Relaxed structures from a DFT study of interstitial H in TiO2 (P42/mnm)

They can include metastable forms and reference structures, such as a clean host or a free molecule. Learned potentials proposed many of the starting structures, and made any amorphous part.

A periodic cell (HO52Ti26, charge +1), relaxed in r2SCAN:
79
Lattice="9.1927 0 -2.9531 0 4.5963 -8.8593 4.5963 9.1927 0" pbc="T T T"
O 8.29 5.516 -10.33
Ti 6.883 6.957 -10.332
O 10.081 8.263 -10.347
O 8.291 10.11 -10.322
Ti 11.481 11.447 -10.28
O 10.082 12.88 -10.333
Ti 4.697 4.622 -8.85
Ti 9.266 4.636 -8.87
O 6.014 6.002 -8.852
O 10.605 6.001 -8.859
O 3.182 7.81 -8.854
O 7.789 7.807 -8.852
Ti 4.605 9.212 -8.852
O 6.001 10.594 -8.853
O 12.372 12.393 -8.857
O 7.734 12.469 -8.854
H 2.113 5.063 -8.837
O 1.498 5.824 -8.849
Ti 9.135 9.242 -8.839
O 10.59 10.579 -8.843
O 5.489 3.697 -7.37
O 3.714 5.52 -7.388
O 8.297 5.497 -7.371
Ti 6.918 6.898 -7.358
O 5.494 8.294 -7.378
O 10.079 8.294 -7.375
O 3.697 10.094 -7.371
O 8.291 10.111 -7.38
O 12.896 10.101 -7.376
Ti 6.869 11.533 -7.402
Ti 11.533 11.509 -7.38
O 5.46 12.874 -7.38
Ti 11.475 6.94 -7.319
Ti 2.321 7.023 -7.312
O 3.182 3.216 -5.905
O 7.786 3.201 -5.895
Ti 4.541 4.63 -5.93
Ti 9.161 4.565 -5.926
O 5.999 6.005 -5.896
O 10.585 5.984 -5.897
O 3.203 7.81 -5.881
O 7.793 7.804 -5.899
Ti 4.646 9.204 -5.894
Ti 9.223 9.202 -5.888
O 5.995 10.593 -5.903
O 10.589 10.595 -5.897
Ti 2.309 2.271 -4.454
O 8.291 0.919 -4.42
Ti 6.797 2.332 -4.415
O 0.89 3.694 -4.424
O 5.484 3.711 -4.421
O 10.082 3.666 -4.403
O 3.692 5.513 -4.423
O 8.295 5.499 -4.425
Ti 6.9 6.898 -4.44
Ti 11.419 6.86 -4.41
O 5.498 8.298 -4.416
O 10.079 8.29 -4.422
O 8.291 10.104 -4.426
O 3.201 3.217 -2.968
Ti 4.604 4.677 -2.958
Ti 13.58 9.164 -2.95
O 1.411 1.407 -2.945
O 5.994 1.4 -2.943
O 7.774 3.216 -2.946
Ti 9.153 4.607 -2.949
O 5.995 6.003 -2.948
O 10.578 5.978 -2.942
O 3.178 7.802 -2.939
O 7.784 7.81 -2.943
O 12.346 7.776 -2.942
Ti 4.607 9.219 -2.939
Ti 9.167 9.208 -2.913
O 3.711 0.923 -1.464
Ti 2.342 2.405 -1.538
O 5.484 3.704 -1.472
O 3.69 5.505 -1.467
Ti 6.863 6.961 -1.478
O 5.457 8.281 -1.466

A periodic cell (HO52Ti26, charge -1), relaxed in r2SCAN:
79
Lattice="9.1927 0 -2.9531 0 4.5963 -8.8593 4.5963 9.1927 0" pbc="T T T"
Ti 9.17 4.601 -11.801
O 8.237 5.473 -10.304
Ti 6.872 6.915 -10.34
O 10.09 8.294 -10.328
O 8.297 10.098 -10.333
Ti 11.469 11.513 -10.336
O 10.085 12.9 -10.301
Ti 4.449 4.747 -8.863
H 3.191 5.998 -8.858
O 5.898 6.039 -8.853
O 10.584 6.003 -8.882
O 1.187 6.088 -8.857
O 7.784 7.782 -8.859
O 3.104 8.005 -8.862
Ti 9.229 9.143 -8.88
O 6.009 10.614 -8.858
O 10.594 10.586 -8.864
O 12.393 12.389 -8.859
O 7.757 12.474 -8.858
Ti 9.182 4.621 -8.847
Ti 4.605 9.215 -8.839
Ti 2.394 6.801 -7.453
O 0.894 3.716 -7.391
O 5.488 3.707 -7.424
O 8.277 5.501 -7.394
Ti 6.901 6.884 -7.361
O 5.476 8.299 -7.381
O 10.092 8.292 -7.391
O 3.721 10.147 -7.362
O 8.283 10.109 -7.41
O 12.884 10.096 -7.377
Ti 6.893 11.505 -7.354
Ti 11.484 11.502 -7.409
O 3.722 5.475 -7.129
O 3.225 3.165 -5.886
O 7.777 3.209 -5.915
Ti 4.707 4.468 -5.882
Ti 9.225 4.562 -5.887
O 6.029 5.963 -5.892
O 10.596 5.987 -5.925
O 3.189 7.805 -5.927
O 7.777 7.802 -5.924
Ti 4.563 9.204 -5.903
Ti 9.161 9.243 -5.94
O 5.995 10.606 -5.904
O 10.565 10.624 -5.915
Ti 2.312 6.873 -4.475
Ti 11.513 6.887 -4.471
O 10.106 8.277 -4.514
O 8.296 10.076 -4.452
O 12.857 10.072 -4.464
Ti 2.308 2.262 -4.385
Ti 6.934 2.26 -4.433
O 0.9 3.695 -4.436
O 5.514 3.682 -4.353
O 10.083 3.693 -4.447
O 3.705 5.487 -4.408
O 8.302 5.491 -4.429
Ti 6.912 6.869 -4.419
O 5.505 8.297 -4.437
O 6.027 1.37 -2.966
Ti 4.546 4.614 -2.951
Ti 9.245 4.569 -2.959
O 10.588 6.004 -2.958
O 3.206 7.784 -2.975
O 7.829 7.763 -2.968
O 12.348 7.817 -2.964
Ti 9.307 9.085 -2.991
Ti 4.626 9.167 -2.959
O 1.391 1.4 -2.935
O 3.183 3.207 -2.928
O 7.794 3.187 -2.94
O 5.996 6.01 -2.942
O 3.715 0.874 -1.729
O 5.48 3.701 -1.456
O 3.718 5.547 -1.478
Ti 6.928 6.869 -1.476
O 5.495 8.309 -1.469
Ti 2.398 2.206 -1.41

A periodic cell (HO128Ti64, charge +1), relaxed in r2SCAN:
193
Lattice="-9.1927 -9.1927 0 9.1927 -9.1927 0 0 -9.1927 11.8124" pbc="T T T"
Ti -4.512 -9.177 0.001
Ti 4.59 -9.192 -0.001
H -7.072 -8.733 0.01
O -7.685 -7.966 0.001
O -0.9 -17.462 1.468
Ti -2.329 -16.058 1.474
O -3.709 -14.677 1.47
O 0.899 -14.724 1.46
O -5.497 -12.862 1.472
O -0.891 -12.891 1.474
O 3.695 -12.89 1.479
Ti -6.916 -11.468 1.465
Ti -2.289 -11.491 1.471
Ti 2.294 -11.49 1.472
Ti 6.87 -11.507 1.506
O -8.328 -10.099 1.465
O -3.696 -10.094 1.478
O 0.898 -10.09 1.472
O 5.49 -10.095 1.475
O -5.477 -8.267 1.467
O -0.898 -8.286 1.474
O 3.693 -8.288 1.473
Ti -2.283 -6.876 1.487
Ti 2.294 -6.888 1.466
O -3.702 -5.495 1.477
O 0.896 -5.487 1.473
O -0.906 -3.685 1.473
Ti 2.356 -15.981 1.552
Ti 0.039 -18.372 2.946
O -3.202 -16.982 2.946
O 1.415 -16.981 2.949
O -1.403 -15.181 2.947
Ti -4.6 -13.776 2.948
O -3.196 -12.387 2.945
O 1.398 -12.4 2.946
O -6.006 -10.569 2.947
O -1.399 -10.589 2.949
O 3.194 -10.589 2.949
O 7.784 -10.582 2.945
Ti -4.622 -9.17 2.945
Ti 0.002 -9.191 2.947
O 1.397 -7.787 2.946
O 3.196 -5.982 2.942
Ti 0.007 -4.583 2.948
O 3.209 -15.175 2.979
Ti -0.014 -13.781 2.97
Ti 4.62 -13.757 2.959
O -7.798 -12.379 2.951
O 5.995 -12.387 2.963
Ti 4.589 -9.187 2.952
O -3.196 -7.786 2.951
O -1.398 -5.984 2.954
O 0.897 -19.275 4.426
O -0.897 -17.479 4.426
O 3.695 -17.477 4.431
Ti -2.297 -16.089 4.423
O -3.7 -14.681 4.421
O 0.898 -14.691 4.428
O 5.497 -14.681 4.43
O -5.497 -12.878 4.424
O -0.9 -12.889 4.422
O 3.697 -12.884 4.429
O 8.292 -12.878 4.428
Ti -6.893 -11.488 4.425
Ti -2.321 -11.48 4.414
Ti 2.295 -11.486 4.423
Ti 6.918 -11.46 4.443
O -3.699 -10.088 4.424
O 0.898 -10.089 4.426
O 5.496 -10.089 4.428
O -0.9 -8.287 4.425
O 3.694 -8.286 4.426
Ti -2.303 -6.895 4.428
Ti 2.306 -6.882 4.4
O 0.899 -5.489 4.425
Ti 2.279 -16.101 4.478
O 1.395 -21.577 5.902
O -1.398 -19.776 5.913
O 3.195 -19.777 5.904
Ti -0.013 -18.379 5.907
O -3.2 -16.982 5.901
O 1.397 -16.984 5.918
O 5.993 -16.981 5.905
O -6 -15.183 5.898
O -1.4 -15.183 5.901
O 3.195 -15.184 5.909
O 7.793 -15.181 5.905
Ti -4.591 -13.784 5.897
Ti -0.005 -13.788 5.913
Ti 4.605 -13.781 5.905
O -3.197 -12.382 5.902
O 1.395 -12.385 5.903
O 5.997 -12.383 5.905
O -1.398 -10.584 5.894
O 3.193 -10.585 5.901
Ti -4.591 -9.196 5.905
Ti -0.011 -9.188 5.896
Ti 4.598 -9.194 5.903
O 1.395 -7.79 5.889
Ti -0.005 -4.591 5.895
Ti -6.916 -16.105 7.332
O -0.899 -22.08 7.387
Ti -2.317 -20.677 7.391
Ti 2.294 -20.677 7.377
O -3.7 -19.28 7.383
O 0.897 -19.282 7.38
O -5.499 -17.478 7.376
O -0.901 -17.48 7.38
O 3.695 -17.479 7.382
Ti -2.304 -16.086 7.377
Ti 2.308 -16.078 7.408
Ti 6.893 -16.081 7.38
O -8.294 -14.69 7.379
O -3.697 -14.682 7.375
O 0.9 -14.682 7.382
O 5.492 -14.68 7.385
O -5.496 -12.884 7.377
O -0.901 -12.879 7.378
O 3.695 -12.878 7.381
Ti -2.28 -11.463 7.36
Ti 2.296 -11.488 7.374
O -3.696 -10.087 7.38
O 0.896 -10.083 7.38
O -0.898 -8.286 7.38
Ti -0.005 -22.977 8.839
O -5.986 -15.176 8.831
Ti -4.577 -13.76 8.844
O -3.2 -12.387 8.842
O -3.196 -21.58 8.861
O 1.4 -21.591 8.859
O -1.399 -19.782 8.859
O 3.194 -19.781 8.856
Ti -4.611 -18.364 8.863
Ti 0 -18.384 8.857
Ti 4.589 -18.378 8.857
O -7.781 -16.98 8.859
O -3.197 -16.98 8.856
O 1.397 -16.981 8.861
O 5.991 -16.982 8.859
O -1.399 -15.176 8.852
O 3.197 -15.175 8.865
O 7.79 -15.18 8.859
Ti 0.006 -13.776 8.857
Ti 4.587 -13.77 8.858
O 1.395 -12.379 8.855
O -1.409 -10.581 8.861
O 3.186 -10.57 8.859
Ti 0.021 -9.182 8.853
O 0.898 -23.917 10.349
O -0.89 -22.083 10.334
O 3.695 -22.083 10.327
Ti -2.288 -20.684 10.335
Ti 2.296 -20.681 10.331
O -3.696 -19.286 10.33
O 0.898 -19.283 10.333
O 5.489 -19.288 10.333
O -5.479 -17.46 10.341
O -0.899 -17.478 10.332
O 3.693 -17.48 10.335
O 8.292 -17.462 10.338
Ti -2.282 -16.065 10.321
Ti 2.295 -16.081 10.339
Ti 6.861 -16.054 10.33
Ti -6.834 -15.998 10.253
O -3.702 -14.687 10.327
O 0.896 -14.679 10.332
O 5.483 -14.677 10.335
O -0.907 -12.877 10.332
O 3.695 -12.861 10.335
Ti -2.331 -11.509 10.303
Ti 2.276 -11.455 10.329
O 0.864 -10.097 10.34
O -1.413 -24.367 11.81
O 3.181 -24.369 11.809
Ti -0.01 -22.978 11.807
Ti -4.621 -22.946 11.807
O -3.193 -21.579 11.809
O 1.399 -21.591 11.809
O 5.984 -21.588 11.809
O -1.398 -19.778 11.81
O 3.195 -19.785 11.809
O 7.751 -19.795 11.808
O -6.047 -19.701 11.81
Ti -0.001 -18.379 11.808
Ti 9.007 -18.425 11.808
O -3.181 -16.98 11.809
O 1.396 -16.98 11.809
O 5.992 -16.987 11.809
O -1.398 -15.174 11.81
O 3.192 -15.174 11.81
Ti -4.585 -13.776 11.808
Ti -0.001 -13.777 11.807
O 1.403 -12.384 11.809

A periodic cell (HO52Ti26, net moment 1 μB), relaxed in HSE06:
79
Lattice="9.1927 0 -2.9531 0 4.5963 -8.8593 4.5963 9.1927 0" pbc="T T T"
O 8.278 5.493 -10.333
Ti 6.873 6.956 -10.346
O 10.073 8.273 -10.343
O 8.295 10.098 -10.32
Ti 11.443 11.42 -10.318
O 10.075 12.896 -10.327
Ti 9.235 4.596 -8.871
H 2.107 5.083 -8.872
O 1.499 5.841 -8.865
O 10.575 5.979 -8.927
O 3.183 7.812 -8.866
O 7.786 7.795 -8.854
Ti 4.563 9.188 -8.853
O 6.01 10.613 -8.86
O 7.744 12.452 -8.852
Ti 4.703 4.62 -8.845
O 6.012 6.009 -8.847
Ti 9.136 9.217 -8.829
O 10.593 10.584 -8.847
O 12.363 12.378 -8.85
O 5.484 3.708 -7.372
O 3.718 5.511 -7.38
O 8.3 5.498 -7.366
Ti 6.914 6.894 -7.358
Ti 11.469 6.912 -7.357
O 5.501 8.32 -7.384
O 10.06 8.314 -7.367
O 3.711 10.104 -7.38
O 8.288 10.107 -7.383
O 12.899 10.093 -7.375
Ti 6.867 11.52 -7.406
Ti 11.556 11.497 -7.388
O 5.45 12.874 -7.379
Ti 2.312 6.977 -7.263
O 3.182 3.214 -5.909
O 7.775 3.187 -5.899
Ti 4.541 4.598 -5.922
Ti 9.172 4.597 -5.913
O 6.008 6.021 -5.899
O 3.23 7.838 -5.946
O 7.783 7.796 -5.896
Ti 4.636 9.187 -5.904
Ti 9.235 9.215 -5.89
O 6.005 10.609 -5.902
O 10.59 10.603 -5.892
O 10.55 5.95 -5.82
Ti 11.451 6.898 -4.499
O 8.303 0.923 -4.412
Ti 2.281 2.262 -4.445
Ti 6.832 2.335 -4.421
O 0.885 3.708 -4.424
O 5.49 3.716 -4.423
O 10.069 3.662 -4.396
O 3.711 5.501 -4.419
O 8.28 5.48 -4.415
Ti 6.918 6.891 -4.442
O 5.489 8.308 -4.417
O 10.065 8.307 -4.423
O 8.291 10.104 -4.423
O 1.423 1.428 -2.953
O 3.195 3.22 -2.962
Ti 4.622 4.687 -2.962
O 5.994 1.415 -2.944
O 7.767 3.204 -2.938
Ti 9.19 4.613 -2.929
O 5.998 6.016 -2.945
O 10.578 5.982 -2.925
O 3.209 7.834 -2.858
O 7.782 7.806 -2.946
O 12.34 7.781 -2.928
Ti 13.563 9.149 -2.946
Ti 4.604 9.19 -2.935
Ti 9.154 9.214 -2.923
O 3.716 0.916 -1.467
Ti 2.353 2.426 -1.543
O 5.487 3.712 -1.471
O 3.709 5.5 -1.473
Ti 6.864 6.95 -1.461
O 5.477 8.3 -1.466

A periodic cell (HO52Ti26, net moment 1 μB), relaxed in DD-RSH-CAM:
79
Lattice="9.1927 0 -2.9531 0 4.5963 -8.8593 4.5963 9.1927 0" pbc="T T T"
O 8.279 5.487 -10.341
Ti 6.872 6.951 -10.347
O 10.071 8.282 -10.344
O 8.298 10.094 -10.32
Ti 11.45 11.428 -10.31
O 10.073 12.9 -10.326
Ti 9.241 4.612 -8.872
H 2.099 5.097 -8.876
O 1.496 5.85 -8.867
O 10.576 5.982 -8.945
O 3.179 7.807 -8.867
O 7.783 7.791 -8.856
Ti 4.569 9.193 -8.856
O 6.008 10.615 -8.859
O 7.743 12.447 -8.853
Ti 4.7 4.623 -8.845
O 6.015 6.013 -8.846
Ti 9.138 9.212 -8.83
O 10.592 10.588 -8.849
O 12.363 12.376 -8.846
O 0.854 3.687 -7.382
O 5.486 3.71 -7.376
O 3.722 5.503 -7.384
O 8.307 5.497 -7.367
Ti 6.915 6.897 -7.356
Ti 11.472 6.907 -7.357
O 5.499 8.324 -7.384
O 10.051 8.326 -7.368
O 3.711 10.099 -7.382
O 8.289 10.103 -7.384
O 12.901 10.088 -7.372
Ti 6.87 11.518 -7.408
Ti 11.552 11.496 -7.386
Ti 2.32 6.985 -7.27
O 3.23 7.837 -5.959
O 3.18 3.21 -5.914
O 7.779 3.186 -5.9
Ti 4.547 4.594 -5.924
Ti 9.182 4.606 -5.91
O 6.01 6.021 -5.902
O 7.778 7.796 -5.893
Ti 4.628 9.19 -5.903
Ti 9.231 9.217 -5.892
O 6.005 10.613 -5.901
O 10.591 10.606 -5.889
O 10.553 5.957 -5.806
Ti 11.447 6.893 -4.483
O 8.302 0.912 -4.404
Ti 2.282 2.268 -4.447
Ti 6.838 2.335 -4.422
O 0.884 3.717 -4.427
O 5.49 3.717 -4.424
O 10.07 3.667 -4.394
O 3.724 5.487 -4.423
O 8.28 5.478 -4.413
Ti 6.913 6.892 -4.444
O 5.481 8.312 -4.417
O 10.061 8.313 -4.42
O 8.292 10.103 -4.42
O 1.423 1.433 -2.955
O 3.193 3.213 -2.961
Ti 4.625 4.68 -2.96
O 5.995 1.417 -2.946
O 7.766 3.199 -2.939
Ti 9.187 4.614 -2.928
O 6.001 6.019 -2.944
O 10.579 5.987 -2.921
O 7.775 7.8 -2.945
O 12.337 7.777 -2.93
Ti 13.57 9.132 -2.943
Ti 4.592 9.183 -2.932
Ti 9.155 9.209 -2.924
O 3.206 7.828 -2.842
O 3.716 0.912 -1.466
Ti 2.348 2.421 -1.549
O 5.485 3.712 -1.468
O 3.711 5.491 -1.471
Ti 6.866 6.946 -1.458
O 5.475 8.304 -1.462

A periodic cell (HO52Ti26, charge +1), relaxed in HSE06:
79
Lattice="9.1927 0 -2.9531 0 4.5963 -8.8593 4.5963 9.1927 0" pbc="T T T"
O 8.291 5.507 -10.335
Ti 6.88 6.956 -10.334
O 10.082 8.268 -10.345
O 8.298 10.098 -10.324
Ti 11.477 11.443 -10.276
O 10.078 12.887 -10.329
Ti 9.268 4.64 -8.871
O 6.013 6.005 -8.851
O 10.604 6.008 -8.857
O 3.179 7.805 -8.852
O 7.783 7.801 -8.854
Ti 4.605 9.213 -8.851
O 6.002 10.601 -8.853
O 12.366 12.384 -8.856
O 7.741 12.455 -8.856
Ti 4.701 4.625 -8.847
H 2.114 5.073 -8.84
O 1.496 5.831 -8.849
Ti 9.133 9.234 -8.838
O 10.589 10.581 -8.845
O 0.864 3.69 -7.378
O 5.488 3.704 -7.369
O 3.715 5.514 -7.381
O 8.299 5.495 -7.372
Ti 6.914 6.898 -7.358
O 5.488 8.304 -7.373
O 10.076 8.297 -7.372
O 3.698 10.092 -7.371
O 8.295 10.104 -7.386
O 12.901 10.098 -7.371
Ti 6.873 11.538 -7.407
Ti 11.534 11.505 -7.38
Ti 11.474 6.936 -7.312
Ti 2.324 7.032 -7.302
O 3.18 3.213 -5.906
O 7.783 3.197 -5.898
Ti 4.54 4.63 -5.928
Ti 9.156 4.564 -5.929
O 6.001 6.01 -5.896
O 10.587 5.986 -5.897
O 3.198 7.811 -5.88
O 7.787 7.8 -5.9
Ti 4.648 9.213 -5.891
Ti 9.221 9.203 -5.889
O 5.999 10.599 -5.905
O 10.588 10.597 -5.896
Ti 2.306 2.271 -4.458
Ti 6.795 2.332 -4.416
O 0.886 3.702 -4.429
O 5.482 3.71 -4.421
O 10.081 3.669 -4.408
O 3.7 5.51 -4.419
O 8.297 5.49 -4.425
Ti 6.902 6.898 -4.443
Ti 11.415 6.857 -4.414
O 5.494 8.305 -4.419
O 10.073 8.294 -4.424
O 8.293 10.101 -4.425
O 12.887 10.099 -4.418
O 3.198 3.213 -2.965
Ti 4.616 4.68 -2.956
Ti 13.571 9.154 -2.951
O 1.417 1.416 -2.946
O 5.993 1.405 -2.946
O 7.77 3.208 -2.946
Ti 9.156 4.6 -2.95
O 6 6.008 -2.948
O 10.578 5.981 -2.944
O 3.175 7.797 -2.94
O 7.782 7.803 -2.944
O 12.341 7.776 -2.944
Ti 4.613 9.221 -2.935
Ti 9.164 9.206 -2.912
O 3.715 0.919 -1.466
Ti 2.35 2.414 -1.546
O 5.483 3.708 -1.467
O 3.696 5.499 -1.469
Ti 6.866 6.96 -1.477
O 5.458 8.285 -1.467

A periodic cell (HO52Ti26, atomic moments summing to 0.9 μB), relaxed in HSE06:
79
Lattice="9.1927 0 -2.9531 0 4.5963 -8.8593 4.5963 9.1927 0" pbc="T T T"
O 8.277 5.498 -10.333
Ti 6.873 6.955 -10.346
O 10.074 8.27 -10.343
O 8.292 10.102 -10.321
Ti 11.443 11.421 -10.321
O 10.077 12.893 -10.328
Ti 9.232 4.594 -8.87
H 2.111 5.073 -8.873
O 1.501 5.835 -8.865
O 10.574 5.975 -8.923
O 3.185 7.814 -8.862
O 7.787 7.797 -8.855
Ti 4.564 9.19 -8.852
O 6.009 10.609 -8.859
O 12.364 12.382 -8.853
O 7.745 12.458 -8.852
Ti 4.702 4.619 -8.845
O 6.01 6.009 -8.848
Ti 9.136 9.217 -8.832
O 10.591 10.581 -8.848
O 5.487 3.706 -7.371
O 3.715 5.514 -7.381
O 8.296 5.498 -7.367
Ti 6.914 6.894 -7.359
Ti 11.469 6.912 -7.358
O 5.505 8.319 -7.384
O 10.062 8.312 -7.369
O 3.71 10.106 -7.379
O 8.287 10.109 -7.382
O 12.899 10.097 -7.375
Ti 6.867 11.52 -7.405
Ti 11.554 11.497 -7.389
O 5.451 12.872 -7.381
Ti 2.312 6.974 -7.264
O 3.184 3.217 -5.908
O 7.776 3.189 -5.899
Ti 4.543 4.599 -5.922
Ti 9.171 4.596 -5.913
O 6.004 6.019 -5.899
O 3.233 7.839 -5.943
O 7.786 7.798 -5.896
Ti 4.636 9.188 -5.903
Ti 9.233 9.215 -5.89
O 6.004 10.608 -5.901
O 10.588 10.601 -5.894
O 10.548 5.948 -5.825
Ti 11.451 6.898 -4.501
O 8.302 0.928 -4.412
Ti 2.281 2.265 -4.443
Ti 6.833 2.336 -4.422
O 0.886 3.703 -4.423
O 5.491 3.715 -4.422
O 10.069 3.659 -4.396
O 3.708 5.504 -4.419
O 8.277 5.482 -4.415
Ti 6.918 6.892 -4.441
O 5.493 8.307 -4.415
O 10.068 8.305 -4.423
O 8.289 10.106 -4.424
O 1.421 1.425 -2.95
O 3.197 3.222 -2.961
Ti 4.619 4.686 -2.96
O 5.993 1.411 -2.945
O 7.769 3.208 -2.939
Ti 9.189 4.613 -2.93
O 5.996 6.015 -2.944
O 10.576 5.979 -2.928
O 3.211 7.838 -2.862
O 7.785 7.807 -2.945
O 12.341 7.783 -2.93
Ti 4.605 9.192 -2.934
Ti 9.156 9.214 -2.924
Ti 13.566 9.151 -2.946
O 3.715 0.919 -1.466
Ti 2.352 2.423 -1.538
O 5.488 3.71 -1.471
O 3.705 5.502 -1.471
Ti 6.864 6.949 -1.46
O 5.478 8.299 -1.464

A periodic cell (HO52Ti26, charge -1), relaxed in HSE06:
79
Lattice="9.1927 0 -2.9531 0 4.5963 -8.8593 4.5963 9.1927 0" pbc="T T T"
Ti 9.169 4.606 -11.799
O 8.243 5.473 -10.303
Ti 6.869 6.916 -10.342
O 10.079 8.307 -10.327
O 8.296 10.101 -10.335
Ti 11.467 11.516 -10.338
O 10.081 12.901 -10.31
Ti 4.448 4.749 -8.858
H 3.195 5.993 -8.858
O 5.898 6.039 -8.854
O 10.59 6.005 -8.879
O 1.202 6.083 -8.855
O 7.778 7.778 -8.863
O 3.111 7.989 -8.861
Ti 9.221 9.147 -8.881
O 6.014 10.618 -8.856
O 10.595 10.594 -8.865
O 12.383 12.387 -8.857
O 7.757 12.476 -8.857
Ti 9.179 4.623 -8.847
Ti 4.603 9.214 -8.84
O 0.89 3.723 -7.39
O 5.487 3.706 -7.413
O 8.281 5.5 -7.397
Ti 2.397 6.798 -7.449
Ti 6.899 6.885 -7.362
O 5.471 8.304 -7.382
O 10.083 8.299 -7.399
O 3.722 10.138 -7.362
O 8.285 10.109 -7.405
O 12.891 10.091 -7.377
Ti 6.889 11.507 -7.352
Ti 11.484 11.502 -7.407
O 3.723 5.474 -7.134
O 3.219 3.165 -5.887
O 7.781 3.201 -5.914
Ti 4.71 4.464 -5.885
Ti 9.225 4.562 -5.888
O 6.032 5.969 -5.893
O 10.599 5.991 -5.923
O 3.188 7.799 -5.925
O 7.771 7.798 -5.927
Ti 4.562 9.207 -5.902
Ti 9.157 9.244 -5.939
O 5.996 10.613 -5.904
O 10.571 10.62 -5.915
Ti 2.312 6.874 -4.473
Ti 11.515 6.886 -4.473
O 10.102 8.281 -4.513
O 8.297 10.074 -4.455
O 12.864 10.071 -4.463
Ti 2.309 2.264 -4.388
Ti 6.939 2.254 -4.432
O 0.893 3.702 -4.434
O 5.513 3.682 -4.358
O 10.075 3.703 -4.445
O 3.709 5.483 -4.402
O 8.302 5.489 -4.43
Ti 6.913 6.868 -4.42
O 5.499 8.302 -4.437
O 6.028 1.373 -2.967
Ti 4.552 4.611 -2.956
Ti 9.241 4.573 -2.96
O 10.59 6.004 -2.959
O 3.204 7.784 -2.976
O 7.822 7.758 -2.968
O 12.351 7.811 -2.964
Ti 9.306 9.079 -2.988
Ti 4.632 9.164 -2.959
O 1.402 1.403 -2.936
O 3.183 3.199 -2.927
O 7.789 3.184 -2.941
O 6.003 6.014 -2.941
O 3.719 0.872 -1.722
O 5.477 3.702 -1.453
O 3.721 5.54 -1.485
Ti 6.928 6.867 -1.474
O 5.49 8.316 -1.467
Ti 2.4 2.202 -1.412

A periodic cell (HO52Ti26, charge +1), relaxed in DD-RSH-CAM:
79
Lattice="9.1927 0 -2.9531 0 4.5963 -8.8593 4.5963 9.1927 0" pbc="T T T"
O 10.087 8.273 -10.355
O 8.297 5.5 -10.34
Ti 6.882 6.95 -10.335
O 8.308 10.096 -10.314
Ti 11.473 11.439 -10.281
O 10.067 12.887 -10.335
Ti 9.268 4.638 -8.869
O 10.62 6 -8.857
O 3.192 7.788 -8.851
O 7.793 7.791 -8.862
Ti 4.607 9.21 -8.852
O 6 10.607 -8.854
O 12.363 12.376 -8.867
O 7.734 12.453 -8.857
Ti 4.703 4.625 -8.847
H 2.112 5.087 -8.847
O 1.494 5.842 -8.849
O 6.028 6 -8.849
Ti 9.147 9.223 -8.836
O 10.611 10.572 -8.839
O 0.866 3.69 -7.375
O 5.491 3.7 -7.369
O 3.721 5.505 -7.39
O 8.307 5.495 -7.367
Ti 6.921 6.901 -7.359
O 5.499 8.305 -7.374
O 10.077 8.292 -7.367
O 3.699 10.08 -7.382
O 8.302 10.098 -7.386
O 12.91 10.104 -7.368
Ti 6.876 11.536 -7.409
Ti 11.538 11.507 -7.376
Ti 11.476 6.932 -7.319
Ti 2.329 7.025 -7.307
O 3.176 3.208 -5.902
O 7.779 3.202 -5.889
Ti 4.547 4.624 -5.93
Ti 9.155 4.567 -5.925
O 6.009 6.01 -5.907
O 10.593 5.99 -5.894
O 3.196 7.809 -5.888
O 7.783 7.8 -5.889
Ti 4.65 9.21 -5.895
Ti 9.221 9.208 -5.888
O 6.007 10.595 -5.911
O 10.593 10.602 -5.901
Ti 2.301 2.271 -4.453
Ti 6.797 2.332 -4.417
O 0.88 3.695 -4.434
O 5.476 3.718 -4.42
O 10.078 3.682 -4.396
O 3.705 5.514 -4.422
O 8.289 5.492 -4.43
Ti 6.898 6.898 -4.443
Ti 11.416 6.863 -4.411
O 5.484 8.305 -4.422
O 10.07 8.303 -4.415
O 8.289 10.103 -4.429
O 12.879 10.097 -4.417
O 3.18 3.223 -2.969
Ti 4.608 4.684 -2.954
Ti 13.577 9.147 -2.954
O 1.414 1.415 -2.937
O 5.988 1.419 -2.943
O 7.76 3.21 -2.943
Ti 9.151 4.609 -2.948
O 5.997 6.013 -2.938
O 10.566 5.997 -2.949
O 3.162 7.799 -2.938
O 7.763 7.811 -2.945
O 12.339 7.77 -2.935
Ti 4.605 9.222 -2.934
Ti 9.158 9.209 -2.914
O 3.718 0.917 -1.459
Ti 2.347 2.414 -1.544
O 5.476 3.712 -1.474
O 3.69 5.497 -1.461
Ti 6.865 6.957 -1.472
O 5.452 8.291 -1.465
